Relaxed structures: TiSi

Films of TiSi with (010) faces were cut to different thicknesses. Each has the bulk's composition, and bare surfaces. The in-plane lattice was held at the bulk's, and all atoms relaxed.

TiSi (Cmcm), relaxed in vdW-DF2 (VASP):
{"group": "Cmcm", "cell": {"a": 3.612, "b": 9.506, "c": 3.638}, "sites": [["Si", "4c", 0, 0.415, 0.75], ["Ti", "4c", 0, 0.1432, 0.75]]}

The (010) surface of TiSi (Cmcm), 4.7 Å film, relaxed in r2SCAN (our DFT code):
4
Lattice="3.5906 0 0 0 3.5102 0 0 0 15.6902" pbc="T T F"
Ti 0.898 1.755 6.756
Si 2.693 0 6.881
Si 0.898 0 8.81
Ti 2.693 1.755 8.934

The (010) surface of TiSi (Cmcm), 4.7 Å film, relaxed in PBEsol (our DFT code):
4
Lattice="3.5809 0 0 0 3.4767 0 0 0 15.6902" pbc="T T F"
Ti 0.895 1.738 6.762
Si 2.686 0 6.875
Si 0.895 0 8.815
Ti 2.686 1.738 8.928

The (010) surface of TiSi (Cmcm), 4.7 Å film, relaxed in vdW-DF2 (VASP):
4
Lattice="3.6374 0 0 0 3.6106 0 0 0 15.6902" pbc="T T F"
Si 2.728 0 6.738
Ti 0.909 1.805 6.762
Ti 2.728 1.805 8.928
Si 0.909 0 8.953

The (010) surface of TiSi (Cmcm), 4.7 Å film, relaxed in LDA (CP2K):
4
Lattice="3.5394 0 0 0 3.4581 0 0 0 15.6902" pbc="T T F"
Ti 0.885 1.729 6.768
Si 2.655 0 6.856
Si 0.885 0 8.834
Ti 2.655 1.729 8.922

The (010) surface of TiSi (Cmcm), 9.3 Å film, relaxed in r2SCAN (our DFT code):
8
Lattice="3.5906 0 0 0 3.5102 0 0 0 20.3517" pbc="T T F"
Ti 0.898 1.755 6.722
Si 2.693 0 6.846
Si 0.898 0 8.648
Ti 2.693 1.755 9.101
Ti 0.898 0 11.25
Si 2.693 1.755 11.704
Si 0.898 1.755 13.505
Ti 2.693 0 13.63

The (010) surface of TiSi (Cmcm), 9.3 Å film, relaxed in PBEsol (our DFT code):
8
Lattice="3.5809 0 0 0 3.4767 0 0 0 20.3517" pbc="T T F"
Ti 0.895 1.738 6.733
Si 2.686 0 6.86
Si 0.895 0 8.658
Ti 2.686 1.738 9.116
Ti 0.895 0 11.235
Si 2.686 1.738 11.694
Si 0.895 1.738 13.491
Ti 2.686 0 13.618

The (010) surface of TiSi (Cmcm), 9.3 Å film, relaxed in vdW-DF2 (VASP):
8
Lattice="3.6374 0 0 0 3.6106 0 0 0 20.3517" pbc="T T F"
Si 2.728 0 6.687
Ti 0.909 1.805 6.684
Si 0.909 0 8.65
Ti 2.728 1.805 9.064
Ti 0.909 0 11.288
Si 2.728 1.805 11.702
Ti 2.728 0 13.668
Si 0.909 1.805 13.665

The (010) surface of TiSi (Cmcm), 9.3 Å film, relaxed in LDA (CP2K):
8
Lattice="3.5394 0 0 0 3.4581 0 0 0 20.3517" pbc="T T F"
Ti 0.885 1.729 6.752
Si 2.655 0 6.869
Si 0.885 0 8.673
Ti 2.655 1.729 9.133
Ti 0.885 0 11.219
Si 2.655 1.729 11.679
Si 0.885 1.729 13.482
Ti 2.655 0 13.6

The (010) surface of TiSi (Cmcm), 14.0 Å film, relaxed in r2SCAN (our DFT code):
12
Lattice="3.5906 0 0 0 3.5102 0 0 0 25.0132" pbc="T T F"
Ti 0.898 1.755 6.679
Si 2.693 0 6.817
Si 0.898 0 8.599
Ti 2.693 1.755 9.145
Ti 0.898 0 11.161
Si 2.693 1.755 11.72
Si 0.898 1.755 13.293
Ti 2.693 0 13.852
Ti 0.898 1.755 15.869
Si 2.693 0 16.414
Si 0.898 0 18.196
Ti 2.693 1.755 18.334

The (010) surface of TiSi (Cmcm), 14.0 Å film, relaxed in PBEsol (our DFT code):
12
Lattice="3.5809 0 0 0 3.4767 0 0 0 25.0132" pbc="T T F"
Ti 0.895 1.738 6.698
Si 2.686 0 6.838
Si 0.895 0 8.617
Ti 2.686 1.738 9.165
Ti 0.895 0 11.162
Si 2.686 1.738 11.721
Si 0.895 1.738 13.292
Ti 2.686 0 13.851
Ti 0.895 1.738 15.849
Si 2.686 0 16.396
Si 0.895 0 18.175
Ti 2.686 1.738 18.315

The (010) surface of TiSi (Cmcm), 14.0 Å film, relaxed in vdW-DF2 (VASP):
12
Lattice="3.6374 0 0 0 3.6106 0 0 0 25.0132" pbc="T T F"
Si 2.728 0 6.622
Ti 0.909 1.805 6.611
Si 0.909 0 8.564
Ti 2.728 1.805 9.065
Ti 0.909 0 11.161
Si 2.728 1.805 11.675
Si 0.909 1.805 13.338
Ti 2.728 0 13.853
Ti 0.909 1.805 15.948
Si 2.728 0 16.449
Si 0.909 0 18.391
Ti 2.728 1.805 18.402

The (010) surface of TiSi (Cmcm), 14.0 Å film, relaxed in LDA (CP2K):
12
Lattice="3.5394 0 0 0 3.4581 0 0 0 25.0132" pbc="T T F"
Ti 0.885 1.729 6.741
Si 2.655 0 6.871
Si 0.885 0 8.655
Ti 2.655 1.729 9.192
Ti 0.885 0 11.173
Si 2.655 1.729 11.72
Si 0.885 1.729 13.293
Ti 2.655 0 13.84
Ti 0.885 1.729 15.821
Si 2.655 0 16.358
Si 0.885 0 18.142
Ti 2.655 1.729 18.272

The (010) surface of TiSi (Cmcm), 18.6 Å film, relaxed in r2SCAN (our DFT code):
16
Lattice="3.5906 0 0 0 3.5102 0 0 0 29.6746" pbc="T T F"
Ti 0.898 1.755 6.668
Si 2.693 0 6.806
Si 0.898 0 8.589
Ti 2.693 1.755 9.131
Ti 0.898 0 11.157
Si 2.693 1.755 11.704
Si 0.898 1.755 13.268
Ti 2.693 0 13.851
Ti 0.898 1.755 15.824
Si 2.693 0 16.407
Si 0.898 0 17.971
Ti 2.693 1.755 18.518
Ti 0.898 0 20.544
Si 2.693 1.755 21.085
Si 0.898 1.755 22.869
Ti 2.693 0 23.007

The (010) surface of TiSi (Cmcm), 18.6 Å film, relaxed in PBEsol (our DFT code):
16
Lattice="3.5809 0 0 0 3.4767 0 0 0 29.6746" pbc="T T F"
Ti 0.895 1.738 6.696
Si 2.686 0 6.836
Si 0.895 0 8.616
Ti 2.686 1.738 9.16
Ti 0.895 0 11.167
Si 2.686 1.738 11.713
Si 0.895 1.738 13.278
Ti 2.686 0 13.858
Ti 0.895 1.738 15.817
Si 2.686 0 16.396
Si 0.895 0 17.962
Ti 2.686 1.738 18.508
Ti 0.895 0 20.515
Si 2.686 1.738 21.058
Si 0.895 1.738 22.838
Ti 2.686 0 22.979

The (010) surface of TiSi (Cmcm), 18.6 Å film, relaxed in vdW-DF2 (VASP):
16
Lattice="3.6374 0 0 0 3.6106 0 0 0 29.6746" pbc="T T F"
Si 2.728 0 6.573
Ti 0.909 1.805 6.563
Si 0.909 0 8.515
Ti 2.728 1.805 9.014
Ti 0.909 0 11.115
Si 2.728 1.805 11.624
Si 0.909 1.805 13.264
Ti 2.728 0 13.823
Ti 0.909 1.805 15.852
Si 2.728 0 16.41
Si 0.909 0 18.051
Ti 2.728 1.805 18.56
Ti 0.909 0 20.661
Si 2.728 1.805 21.159
Ti 2.728 0 23.112
Si 0.909 1.805 23.102

The (010) surface of TiSi (Cmcm), 18.6 Å film, relaxed in LDA (CP2K):
16
Lattice="3.5394 0 0 0 3.4581 0 0 0 29.6746" pbc="T T F"
Ti 0.885 1.729 6.758
Si 2.655 0 6.887
Si 0.885 0 8.673
Ti 2.655 1.729 9.207
Ti 0.885 0 11.196
Si 2.655 1.729 11.732
Si 0.885 1.729 13.297
Ti 2.655 0 13.865
Ti 0.885 1.729 15.809
Si 2.655 0 16.378
Si 0.885 0 17.942
Ti 2.655 1.729 18.478
Ti 0.885 0 20.467
Si 2.655 1.729 21.002
Si 0.885 1.729 22.788
Ti 2.655 0 22.917
